Relaxed structures: Sc3Co2Zn

In Sc3Co2Zn, a fraction x of the Co atoms was replaced by Ni. Every composition used one cell of 12 atoms with 4 of these sites, and the atoms and the lattice relaxed.

Sc3Co2Zn (P4/mmm), spin-polarized, relaxed in N12 (VASP):
{"group": "P4/mmm", "cell": {"a": 3.104, "c": 9.833}, "sites": [["Co", "2h", 0.5, 0.5, 0.1598], ["Sc", "1a", 0, 0, 0], ["Sc", "2g", 0, 0, 0.3096], ["Zn", "1d", 0.5, 0.5, 0.5]]}

Sc3Co2Zn (P4/mmm), spin-polarized, relaxed in HSE06 (our DFT code) (doubtful):
{"group": "P4/mmm", "cell": {"a": 3.242, "c": 9.903}, "sites": [["Co", "2h", 0.5, 0.5, 0.1653], ["Sc", "1a", 0, 0, 0], ["Sc", "2g", 0, 0, 0.3155], ["Zn", "1d", 0.5, 0.5, 0.5]]}

Sc3Co2Zn (P4/mmm), spin-polarized, relaxed in HISS (our DFT code) (doubtful):
{"group": "P4/mmm", "cell": {"a": 3.253, "c": 9.91}, "sites": [["Co", "2h", 0.5, 0.5, 0.1655], ["Sc", "1a", 0, 0, 0], ["Sc", "2g", 0, 0, 0.3179], ["Zn", "1d", 0.5, 0.5, 0.5]]}

Sc6Co3NiZn2 (I4mm), spin-polarized, relaxed in N12 (VASP):
{"group": "I4mm", "cell": {"a": 4.424, "c": 19.507}, "sites": [["Co", "2a", 0, 0, 0.4197], ["Co", "2a", 0, 0, 0.5813], ["Co", "2a", 0, 0, 0.9198], ["Ni", "2a", 0, 0, 0.0792], ["Sc", "4b", 0, 0.5, 0.1564], ["Sc", "4b", 0, 0.5, 0.3442], ["Sc", "4b", 0, 0.5, 0.4993], ["Zn", "2a", 0, 0, 0.2506], ["Zn", "2a", 0, 0, 0.7497]]}

Sc6Co3NiZn2 (I4mm), spin-polarized, relaxed in r2SCAN (our DFT code) (doubtful):
{"group": "I4mm", "cell": {"a": 4.522, "c": 19.513}, "sites": [["Co", "2a", 0, 0, 0.4184], ["Co", "2a", 0, 0, 0.5822], ["Co", "2a", 0, 0, 0.918], ["Ni", "2a", 0, 0, 0.0815], ["Sc", "4b", 0, 0.5, 0.159], ["Sc", "4b", 0, 0.5, 0.3418], ["Sc", "4b", 0, 0.5, 0.4986], ["Zn", "2a", 0, 0, 0.2511], ["Zn", "2a", 0, 0, 0.7499]]}

Sc6Co3NiZn2 (I4mm), spin-polarized, relaxed in HISS (our DFT code) (doubtful):
{"group": "I4mm", "cell": {"a": 4.595, "c": 19.77}, "sites": [["Co", "2a", 0, 0, 0.4178], ["Co", "2a", 0, 0, 0.5825], ["Co", "2a", 0, 0, 0.9167], ["Ni", "2a", 0, 0, 0.0835], ["Sc", "4b", 0, 0.5, 0.159], ["Sc", "4b", 0, 0.5, 0.341], ["Sc", "4b", 0, 0.5, 0.4994], ["Zn", "2a", 0, 0, 0.2508], ["Zn", "2a", 0, 0, 0.75]]}

Sc3CoNiZn (I4/mmm), relaxed in N12 (VASP):
{"group": "I4/mmm", "cell": {"a": 4.457, "c": 19.33}, "sites": [["Co", "4e", 0, 0, 0.1689], ["Ni", "4e", 0, 0, 0.3297], ["Sc", "4d", 0, 0.5, 0.25], ["Sc", "8g", 0, 0.5, 0.0929], ["Zn", "2a", 0, 0, 0], ["Zn", "2b", 0, 0, 0.5]]}

Sc3CoNiZn (I4/mmm), relaxed in r2SCAN (our DFT code) (doubtful: the cells may be in different spin or electronic states, so their differences needn't come from the stated change):
{"group": "I4/mmm", "cell": {"a": 4.479, "c": 19.474}, "sites": [["Co", "4e", 0, 0, 0.1691], ["Ni", "4e", 0, 0, 0.3294], ["Sc", "4d", 0, 0.5, 0.25], ["Sc", "8g", 0, 0.5, 0.0922], ["Zn", "2a", 0, 0, 0], ["Zn", "2b", 0, 0, 0.5]]}

Sc3CoNiZn (I4/mmm), relaxed in HSE06 (our DFT code) (doubtful: the cells may be in different spin or electronic states, so their differences needn't come from the stated change):
{"group": "I4/mmm", "cell": {"a": 4.477, "c": 19.659}, "sites": [["Co", "4e", 0, 0, 0.1695], ["Ni", "4e", 0, 0, 0.3285], ["Sc", "4d", 0, 0.5, 0.25], ["Sc", "8g", 0, 0.5, 0.0932], ["Zn", "2a", 0, 0, 0], ["Zn", "2b", 0, 0, 0.5]]}

Sc3CoNiZn (I4/mmm), relaxed in HISS (our DFT code) (doubtful: the cells may be in different spin or electronic states, so their differences needn't come from the stated change):
{"group": "I4/mmm", "cell": {"a": 4.467, "c": 19.6}, "sites": [["Co", "4e", 0, 0, 0.1696], ["Ni", "4e", 0, 0, 0.3283], ["Sc", "4d", 0, 0.5, 0.25], ["Sc", "8g", 0, 0.5, 0.0925], ["Zn", "2a", 0, 0, 0], ["Zn", "2b", 0, 0, 0.5]]}

Sc6CoNi3Zn2 (I4mm), relaxed in N12 (VASP):
{"group": "I4mm", "cell": {"a": 4.481, "c": 19.265}, "sites": [["Co", "2a", 0, 0, 0.419], ["Ni", "2a", 0, 0, 0.0803], ["Ni", "2a", 0, 0, 0.5803], ["Ni", "2a", 0, 0, 0.9197], ["Sc", "4b", 0, 0.5, 0.1587], ["Sc", "4b", 0, 0.5, 0.3423], ["Sc", "4b", 0, 0.5, 0.4988], ["Zn", "2a", 0, 0, 0.2509], ["Zn", "2a", 0, 0, 0.7502]]}

Sc6CoNi3Zn2 (I4mm), relaxed in HISS (our DFT code) (doubtful: the cells may be in different spin or electronic states, so their differences needn't come from the stated change):
{"group": "I4mm", "cell": {"a": 4.503, "c": 19.476}, "sites": [["Co", "2a", 0, 0, 0.4199], ["Ni", "2a", 0, 0, 0.0798], ["Ni", "2a", 0, 0, 0.5784], ["Ni", "2a", 0, 0, 0.92], ["Sc", "4b", 0, 0.5, 0.1588], ["Sc", "4b", 0, 0.5, 0.342], ["Sc", "4b", 0, 0.5, 0.4993], ["Zn", "2a", 0, 0, 0.2515], ["Zn", "2a", 0, 0, 0.7504]]}

Sc3Ni2Zn (P4/mmm), relaxed in N12 (VASP):
{"group": "P4/mmm", "cell": {"a": 3.179, "c": 9.648}, "sites": [["Ni", "2h", 0.5, 0.5, 0.1613], ["Sc", "1a", 0, 0, 0], ["Sc", "2g", 0, 0, 0.3172], ["Zn", "1d", 0.5, 0.5, 0.5]]}

Sc3Ni2Zn (P4/mmm), relaxed in HSE06 (our DFT code):
{"group": "P4/mmm", "cell": {"a": 3.208, "c": 9.734}, "sites": [["Ni", "2h", 0.5, 0.5, 0.1603], ["Sc", "1a", 0, 0, 0], ["Sc", "2g", 0, 0, 0.3172], ["Zn", "1d", 0.5, 0.5, 0.5]]}

Sc3Ni2Zn (P4/mmm), relaxed in HISS (our DFT code):
{"group": "P4/mmm", "cell": {"a": 3.204, "c": 9.711}, "sites": [["Ni", "2h", 0.5, 0.5, 0.1603], ["Sc", "1a", 0, 0, 0], ["Sc", "2g", 0, 0, 0.3176], ["Zn", "1d", 0.5, 0.5, 0.5]]}
